Computed properties of Rb2PbBrI3 (Immm)

This crystal was derived from Cs2PbBrI3 (Immm) by replacing Cs by Rb.

Method
Structure relaxed by r2SCAN in a DFT program. Also run on that structure: the hybrid HSE06. Relaxed separately: PBEsol.

Computing times, on virtual CPUs of a shared AMD EPYC server
Method | k-points | One run
r2SCAN | 5×5×5 | 65 s on 1 CPU
PBEsol | 5×5×5 | 40 s on 1 CPU
r2SCAN+SOC | 5×5×5 | 78 s on 2 CPUs
HSE06 | 3×3×3 | 32 s on 2 CPUs
One run is the wall time to compute the 7-atom cell from scratch, at fixed geometry with those k-points, plus any analysis of its bands, orbitals and charges, which differs between methods.

A machine-learned potential finds that this structure, once disturbed, distorts and gains at least 28 meV per atom. Spin-orbit coupling is left out of the properties listed below, though the crystal holds I and Pb. The formation energy's elemental references include the Br2 molecule and the I2 molecule.

Properties
Band gap (eV): r2SCAN gives 2.21, HSE06 gives 2.43, PBEsol gives 1.75
Formation energy (eV/atom): r2SCAN gives −1.486, PBEsol gives −1.316
Volume per atom (Å³): r2SCAN gives 49.29, PBEsol gives 47.40
Harmonic-mean electron mass (m_e): r2SCAN gives 0.214, PBEsol gives 0.195
Harmonic-mean hole mass (m_e): r2SCAN gives 0.30, PBEsol gives 0.25
Long-wavelength refractive index: r2SCAN gives 1.93, PBEsol gives 2.07

In r2SCAN the gap is direct; the valence edge is mainly I p, Pb s and Br p; the conduction edge is mainly Pb p.

Stability
At 0 K, r2SCAN finds it unstable, with imaginary vibration at the zone centre (down to 27i cm⁻¹).

Structure
data_Rb2PbBrI3
_symmetry_space_group_name_H-M 'Immm'
_symmetry_Int_Tables_number 71
_cell_length_a 5.892
_cell_length_b 6.242
_cell_length_c 18.759
_cell_angle_alpha 90
_cell_angle_beta 90
_cell_angle_gamma 90
loop_
_atom_site_label
_atom_site_fract_x
_atom_site_fract_y
_atom_site_fract_z
Br1 0.5 0 0
I1 0 0.5 0
I2 0 0 0.1708
Rb1 0 0 0.3638
Pb1 0 0 0